Crystal record: Ti2CoAuP2 (Pmn21)

Ti2CoAuP2 was modelled from Mn2CoAuP2 (Pmn21; itself made from CoWP by substitution) by replacing Mn by Ti.

Method
VASP relaxed the cell in PBE, with PBE PAW potentials (P, Ti_sv, Co, Au), a 500 eV cutoff, Gaussian smearing of 0.1 eV. A copy was also relaxed with the machine-learned potential PET-OMat-S.

Computing times, on virtual CPUs of a shared server
Method | k-points | One run
PBE (VASP) | 8×5×4 | 2.6 min on 4 CPUs
r2SCAN+rVV10 (VASP) | 8×5×4 | 8.3 min on 8 CPUs
PET-OMat-S | n/a | under 1 s on 1 CPU
One run is the wall time to compute the 12-atom cell from scratch, at fixed geometry with those k-points, plus any analysis of its bands, orbitals and charges, which differs between methods.

The density of states is a broadened average over interpolated bands, and can be 20% or more from the value at the Fermi level itself. The properties listed below are for a state with no moment on Co. The formation energy's elemental references include orthorhombic P.

Structure
Orthorhombic, Pmn21 (No. 31), with a = 3.480 Å, b = 6.715 Å, c = 7.318 Å
P 2a (0, 0.514, 0.346), 2a (0, 0.033, 0.152)
Ti 2a (0, 0.196, 0.830), 2a (0, 0.692, 0.663)
Co 2a (0, 0.051, 0.469)
Au 2a (0, 0.655, 0.039)

Properties
Property | PBE | PET-OMat-S
Formation energy (eV/atom) | −0.694 | −0.701
Volume per atom (Å³) | 14.25 | 14.19
Bulk modulus (GPa) | n/a | 132
Density of states within 0.4 eV of E_F (states/eV per atom) | 0.72 | n/a

It has no band gap in PBE, and the states at the Fermi level are mainly Ti d and Co d.

Stability
At 0 K, PET-OMat-S finds no imaginary vibration in a supercell of 48 atoms.